Computed properties of RuCoPdSi6 (Imm2)

RuCoPdSi6 was modelled from RuCoNiSi6 (Imm2; itself made from NiSi2 by substitution) by replacing Ni by Pd.

How was it computed?
PBEsol: plane-wave DFT (GPAW), gave the structure
PET-OMat-S: machine-learned potential, relaxed for itself

Computing times, on virtual CPUs of a shared server
Method | k-points | One run
PBEsol (GPAW) | 8×8×8 | 3.7 min on 8 CPUs
LAK (VASP) | 8×8×8 | not given
PET-OMat-S | n/a | under 1 s on 1 CPU
One run is the wall time to compute the 9-atom cell from scratch, at fixed geometry with those k-points, plus any analysis of its bands, orbitals and charges, which differs between methods.

The density of states is a broadened average over interpolated bands, and can be 20% or more from the value at the Fermi level itself. The properties listed below are for a state with no moment on Co.

Where are the atoms?
The crystal is orthorhombic (Imm2). Its primitive cell in extended XYZ format, in Å:
9
Lattice="-3.8141 0 0 0 6.1971 0 1.907 -3.0986 -5.3972" pbc="T T T"
Si 0 -1.832 -5.362
Si 0 1.832 -5.362
Si 0 4.796 -1.803
Si 0 1.401 -1.803
Si -1.907 1.559 -3.635
Si -1.907 -1.559 -3.635
Co -1.907 3.099 -5.367
Pd -1.907 3.099 -1.598
Ru 0 0 -3.819

What is known of its stability?
At 0 K, PET-OMat-S finds no imaginary vibration in a supercell of 72 atoms.

What does the calculation predict?
Method | Formation energy (eV/atom) | Volume per atom (Å³) | Bulk modulus (GPa) | Density of states at E_F (states/eV per atom)
PBEsol | −0.430 | 14.17 | n/a | 0.21
PET-OMat-S | −0.358 | 14.50 | 144 | n/a

It has no band gap in PBEsol, and the states at the Fermi level are mainly Ru d, Si p and Co d.